Relaxed structures: C3F6

Hydrostatic pressure was applied to C3F6. The atoms and the lattice relaxed at each pressure.

C3F6 (P-1), relaxed in r2SCAN+D3(BJ) (our DFT code):
{"group": "P-1", "cell": {"a": 5.906, "b": 6.175, "c": 6.427, "alpha": 93.36, "beta": 107.23, "gamma": 95.09}, "sites": [["C", "2i", 0.2505, 0.2904, 0.1031], ["C", "2i", 0.3433, 0.7417, 0.6308], ["C", "2i", 0.4488, 0.1727, 0.2297], ["F", "2i", 0.0538, 0.2478, 0.1661], ["F", "2i", 0.1831, 0.8618, 0.5267], ["F", "2i", 0.1876, 0.2254, 0.8889], ["F", "2i", 0.2749, 0.5332, 0.5817], ["F", "2i", 0.3091, 0.5066, 0.1287], ["F", "2i", 0.4014, 0.955, 0.1945]]}

C3F6 (P-1), relaxed in rVV10 (our DFT code):
{"group": "P-1", "cell": {"a": 5.914, "b": 6.176, "c": 6.414, "alpha": 93.0, "beta": 107.29, "gamma": 95.34}, "sites": [["C", "2i", 0.2498, 0.2897, 0.1006], ["C", "2i", 0.3421, 0.7404, 0.629], ["C", "2i", 0.4494, 0.173, 0.2295], ["F", "2i", 0.0498, 0.2452, 0.1644], ["F", "2i", 0.1796, 0.8618, 0.5222], ["F", "2i", 0.1863, 0.2241, 0.8829], ["F", "2i", 0.2736, 0.5287, 0.5791], ["F", "2i", 0.3078, 0.5097, 0.1253], ["F", "2i", 0.4028, 0.952, 0.1947]]}

C3F6 (P-1), relaxed in r2SCAN+D4 (our DFT code):
{"group": "P-1", "cell": {"a": 5.9, "b": 6.171, "c": 6.422, "alpha": 93.42, "beta": 107.15, "gamma": 95.03}, "sites": [["C", "2i", 0.2503, 0.2908, 0.1031], ["C", "2i", 0.3436, 0.7422, 0.6311], ["C", "2i", 0.4483, 0.1726, 0.2294], ["F", "2i", 0.0535, 0.2487, 0.1664], ["F", "2i", 0.1837, 0.8628, 0.5272], ["F", "2i", 0.1873, 0.2257, 0.8888], ["F", "2i", 0.2749, 0.5337, 0.5817], ["F", "2i", 0.3093, 0.507, 0.1288], ["F", "2i", 0.4006, 0.9549, 0.194]]}

C3F6 (P-1), relaxed in HSE06+D3(BJ) (our DFT code):
{"group": "P-1", "cell": {"a": 6.156, "b": 6.381, "c": 6.688, "alpha": 92.93, "beta": 109.03, "gamma": 94.84}, "sites": [["C", "2i", 0.2559, 0.2894, 0.1074], ["C", "2i", 0.3448, 0.7435, 0.6361], ["C", "2i", 0.4507, 0.1741, 0.2315], ["F", "2i", 0.0698, 0.2462, 0.1656], ["F", "2i", 0.1876, 0.8593, 0.5352], ["F", "2i", 0.1933, 0.2297, 0.9008], ["F", "2i", 0.2776, 0.5433, 0.5912], ["F", "2i", 0.3113, 0.497, 0.134], ["F", "2i", 0.4039, 0.9651, 0.2005]]}

C3F6 (P-1), relaxed in LDA (CP2K):
{"group": "P-1", "cell": {"a": 5.686, "b": 6.003, "c": 6.162, "alpha": 92.94, "beta": 106.05, "gamma": 95.77}, "sites": [["C", "2i", 0.2467, 0.2909, 0.0954], ["C", "2i", 0.3429, 0.7415, 0.6269], ["C", "2i", 0.4466, 0.1697, 0.225], ["F", "2i", 0.0408, 0.2487, 0.1632], ["F", "2i", 0.1801, 0.8656, 0.5183], ["F", "2i", 0.1829, 0.2236, 0.8735], ["F", "2i", 0.2748, 0.5264, 0.5733], ["F", "2i", 0.3111, 0.5138, 0.1203], ["F", "2i", 0.3992, 0.9461, 0.1854]]}

C3F6 (P-1), at 1 GPa, relaxed in r2SCAN+D3(BJ) (our DFT code):
{"group": "P-1", "cell": {"a": 5.742, "b": 6.031, "c": 6.258, "alpha": 93.37, "beta": 106.49, "gamma": 95.39}, "sites": [["C", "2i", 0.2471, 0.2914, 0.1], ["C", "2i", 0.3407, 0.74, 0.6266], ["C", "2i", 0.4486, 0.1718, 0.2294], ["F", "2i", 0.0442, 0.2477, 0.165], ["F", "2i", 0.1782, 0.8626, 0.5199], ["F", "2i", 0.1845, 0.2244, 0.8812], ["F", "2i", 0.2715, 0.5264, 0.5756], ["F", "2i", 0.3078, 0.5128, 0.1256], ["F", "2i", 0.4008, 0.949, 0.192]]}

C3F6 (P-1), at 1 GPa, relaxed in rVV10 (our DFT code):
{"group": "P-1", "cell": {"a": 5.761, "b": 6.051, "c": 6.275, "alpha": 93.03, "beta": 106.57, "gamma": 95.66}, "sites": [["C", "2i", 0.2469, 0.2903, 0.0981], ["C", "2i", 0.3395, 0.7383, 0.6249], ["C", "2i", 0.4496, 0.1724, 0.2295], ["F", "2i", 0.0408, 0.2441, 0.1632], ["F", "2i", 0.1749, 0.8616, 0.5158], ["F", "2i", 0.1845, 0.223, 0.8768], ["F", "2i", 0.2705, 0.522, 0.5734], ["F", "2i", 0.3066, 0.5149, 0.123], ["F", "2i", 0.4029, 0.947, 0.193]]}

C3F6 (P-1), at 1 GPa, relaxed in r2SCAN+D4 (our DFT code):
{"group": "P-1", "cell": {"a": 5.741, "b": 6.029, "c": 6.256, "alpha": 93.37, "beta": 106.48, "gamma": 95.38}, "sites": [["C", "2i", 0.247, 0.2914, 0.0999], ["C", "2i", 0.3407, 0.7401, 0.6266], ["C", "2i", 0.4485, 0.1718, 0.2293], ["F", "2i", 0.0441, 0.2478, 0.1651], ["F", "2i", 0.1782, 0.8627, 0.5199], ["F", "2i", 0.1843, 0.2243, 0.8811], ["F", "2i", 0.2715, 0.5264, 0.5756], ["F", "2i", 0.3078, 0.5129, 0.1254], ["F", "2i", 0.4007, 0.9489, 0.192]]}

C3F6 (P-1), at 1 GPa, relaxed in HSE06+D3(BJ) (our DFT code):
{"group": "P-1", "cell": {"a": 5.912, "b": 6.129, "c": 6.409, "alpha": 93.03, "beta": 108.02, "gamma": 95.12}, "sites": [["C", "2i", 0.2504, 0.2894, 0.1026], ["C", "2i", 0.3399, 0.7394, 0.6297], ["C", "2i", 0.4514, 0.1723, 0.232], ["F", "2i", 0.0564, 0.2445, 0.1646], ["F", "2i", 0.1776, 0.8576, 0.5238], ["F", "2i", 0.188, 0.2246, 0.889], ["F", "2i", 0.2734, 0.5303, 0.5837], ["F", "2i", 0.3068, 0.5058, 0.1276], ["F", "2i", 0.4056, 0.9546, 0.2001]]}

C3F6 (P-1), at 1 GPa, relaxed in LDA (CP2K):
{"group": "P-1", "cell": {"a": 5.568, "b": 5.914, "c": 6.078, "alpha": 93.41, "beta": 105.55, "gamma": 95.89}, "sites": [["C", "2i", 0.2452, 0.2917, 0.0955], ["C", "2i", 0.3387, 0.7386, 0.6234], ["C", "2i", 0.4475, 0.1703, 0.2271], ["F", "2i", 0.0336, 0.2477, 0.1626], ["F", "2i", 0.1744, 0.8641, 0.5138], ["F", "2i", 0.1833, 0.223, 0.8709], ["F", "2i", 0.2685, 0.5199, 0.57], ["F", "2i", 0.3105, 0.5182, 0.1225], ["F", "2i", 0.399, 0.9432, 0.1874]]}

C3F6 (P-1), at 2 GPa, relaxed in r2SCAN+D3(BJ) (our DFT code):
{"group": "P-1", "cell": {"a": 5.645, "b": 5.946, "c": 6.153, "alpha": 93.66, "beta": 105.94, "gamma": 95.37}, "sites": [["C", "2i", 0.2449, 0.2915, 0.0982], ["C", "2i", 0.3391, 0.738, 0.624], ["C", "2i", 0.4486, 0.1716, 0.2296], ["F", "2i", 0.0382, 0.2467, 0.1643], ["F", "2i", 0.1749, 0.8614, 0.5155], ["F", "2i", 0.1833, 0.2226, 0.8765], ["F", "2i", 0.2699, 0.521, 0.5731], ["F", "2i", 0.3056, 0.5161, 0.1241], ["F", "2i", 0.4011, 0.9456, 0.1919]]}

C3F6 (P-1), at 2 GPa, relaxed in rVV10 (our DFT code):
{"group": "P-1", "cell": {"a": 5.666, "b": 5.976, "c": 6.18, "alpha": 93.16, "beta": 106.06, "gamma": 95.8}, "sites": [["C", "2i", 0.2452, 0.2907, 0.0966], ["C", "2i", 0.338, 0.737, 0.6226], ["C", "2i", 0.4495, 0.1722, 0.2297], ["F", "2i", 0.0349, 0.2434, 0.1625], ["F", "2i", 0.1723, 0.8615, 0.5122], ["F", "2i", 0.1836, 0.2223, 0.8726], ["F", "2i", 0.2685, 0.5178, 0.5705], ["F", "2i", 0.3057, 0.5181, 0.122], ["F", "2i", 0.4026, 0.9441, 0.1922]]}

C3F6 (P-1), at 2 GPa, relaxed in r2SCAN+D4 (our DFT code):
{"group": "P-1", "cell": {"a": 5.643, "b": 5.946, "c": 6.151, "alpha": 93.44, "beta": 105.97, "gamma": 95.54}, "sites": [["C", "2i", 0.245, 0.2916, 0.0979], ["C", "2i", 0.3391, 0.7387, 0.6239], ["C", "2i", 0.4485, 0.1713, 0.2293], ["F", "2i", 0.0382, 0.2471, 0.1644], ["F", "2i", 0.1751, 0.8626, 0.5156], ["F", "2i", 0.1829, 0.2229, 0.8763], ["F", "2i", 0.2697, 0.5218, 0.5723], ["F", "2i", 0.3068, 0.5161, 0.1234], ["F", "2i", 0.4008, 0.9454, 0.191]]}

C3F6 (P-1), at 2 GPa, relaxed in HSE06+D3(BJ) (our DFT code):
{"group": "P-1", "cell": {"a": 5.773, "b": 6.023, "c": 6.263, "alpha": 93.59, "beta": 107.12, "gamma": 95.14}, "sites": [["C", "2i", 0.2472, 0.29, 0.1], ["C", "2i", 0.3387, 0.7377, 0.6275], ["C", "2i", 0.4501, 0.1718, 0.2316], ["F", "2i", 0.0477, 0.2454, 0.1634], ["F", "2i", 0.175, 0.8574, 0.5199], ["F", "2i", 0.1861, 0.2222, 0.8825], ["F", "2i", 0.2712, 0.5245, 0.5806], ["F", "2i", 0.3053, 0.5102, 0.1255], ["F", "2i", 0.4035, 0.9501, 0.1982]]}

C3F6 (P-1), at 2 GPa, relaxed in LDA (CP2K):
{"group": "P-1", "cell": {"a": 5.496, "b": 5.862, "c": 5.997, "alpha": 93.45, "beta": 105.11, "gamma": 96.09}, "sites": [["C", "2i", 0.2433, 0.2921, 0.0928], ["C", "2i", 0.3389, 0.738, 0.6218], ["C", "2i", 0.4465, 0.17, 0.2258], ["F", "2i", 0.0283, 0.2471, 0.1604], ["F", "2i", 0.1742, 0.8648, 0.5114], ["F", "2i", 0.1824, 0.2229, 0.8658], ["F", "2i", 0.2682, 0.5174, 0.5668], ["F", "2i", 0.3095, 0.5206, 0.1203], ["F", "2i", 0.3978, 0.9411, 0.1843]]}

C3F6 (P-1), at 4 GPa, relaxed in r2SCAN+D3(BJ) (our DFT code):
{"group": "P-1", "cell": {"a": 5.512, "b": 5.84, "c": 6.014, "alpha": 93.38, "beta": 105.25, "gamma": 95.85}, "sites": [["C", "2i", 0.2426, 0.2918, 0.0954], ["C", "2i", 0.3374, 0.7372, 0.62], ["C", "2i", 0.4485, 0.1707, 0.2293], ["F", "2i", 0.0301, 0.2455, 0.1633], ["F", "2i", 0.1717, 0.8632, 0.5101], ["F", "2i", 0.1817, 0.222, 0.87], ["F", "2i", 0.2674, 0.5164, 0.5669], ["F", "2i", 0.3056, 0.5203, 0.1211], ["F", "2i", 0.4012, 0.9411, 0.1889]]}

C3F6 (P-1), at 4 GPa, relaxed in rVV10 (our DFT code):
{"group": "P-1", "cell": {"a": 5.54, "b": 5.874, "c": 6.047, "alpha": 93.08, "beta": 105.32, "gamma": 96.09}, "sites": [["C", "2i", 0.2429, 0.291, 0.0941], ["C", "2i", 0.3368, 0.7362, 0.619], ["C", "2i", 0.4492, 0.1713, 0.2293], ["F", "2i", 0.0274, 0.2424, 0.1618], ["F", "2i", 0.1698, 0.8633, 0.5075], ["F", "2i", 0.182, 0.2214, 0.8665], ["F", "2i", 0.2665, 0.5134, 0.5651], ["F", "2i", 0.3051, 0.5221, 0.1194], ["F", "2i", 0.4026, 0.9397, 0.1896]]}

C3F6 (P-1), at 4 GPa, relaxed in r2SCAN+D4 (our DFT code):
{"group": "P-1", "cell": {"a": 5.512, "b": 5.84, "c": 6.013, "alpha": 93.38, "beta": 105.25, "gamma": 95.84}, "sites": [["C", "2i", 0.2427, 0.2918, 0.0954], ["C", "2i", 0.3374, 0.7373, 0.6201], ["C", "2i", 0.4485, 0.1706, 0.2293], ["F", "2i", 0.0302, 0.2457, 0.1634], ["F", "2i", 0.1718, 0.8633, 0.5101], ["F", "2i", 0.1816, 0.2219, 0.8699], ["F", "2i", 0.2674, 0.5165, 0.567], ["F", "2i", 0.3057, 0.5204, 0.121], ["F", "2i", 0.4011, 0.9411, 0.189]]}

C3F6 (P-1), at 4 GPa, relaxed in HSE06+D3(BJ) (our DFT code):
{"group": "P-1", "cell": {"a": 5.607, "b": 5.886, "c": 6.091, "alpha": 93.32, "beta": 106.18, "gamma": 95.54}, "sites": [["C", "2i", 0.244, 0.2905, 0.0968], ["C", "2i", 0.337, 0.7365, 0.6228], ["C", "2i", 0.45, 0.1705, 0.231], ["F", "2i", 0.038, 0.2443, 0.163], ["F", "2i", 0.1711, 0.8589, 0.5129], ["F", "2i", 0.1836, 0.2213, 0.875], ["F", "2i", 0.2695, 0.5185, 0.5734], ["F", "2i", 0.3041, 0.5156, 0.1218], ["F", "2i", 0.4039, 0.9442, 0.1949]]}

C3F6 (P-1), at 4 GPa, relaxed in LDA (CP2K):
{"group": "P-1", "cell": {"a": 5.378, "b": 5.768, "c": 5.913, "alpha": 93.08, "beta": 104.64, "gamma": 96.53}, "sites": [["C", "2i", 0.242, 0.292, 0.0925], ["C", "2i", 0.336, 0.7361, 0.6166], ["C", "2i", 0.4481, 0.1696, 0.2276], ["F", "2i", 0.0212, 0.2433, 0.16], ["F", "2i", 0.1688, 0.8643, 0.5046], ["F", "2i", 0.1827, 0.2232, 0.8633], ["F", "2i", 0.266, 0.5118, 0.5605], ["F", "2i", 0.3086, 0.5243, 0.1202], ["F", "2i", 0.4004, 0.9374, 0.1846]]}
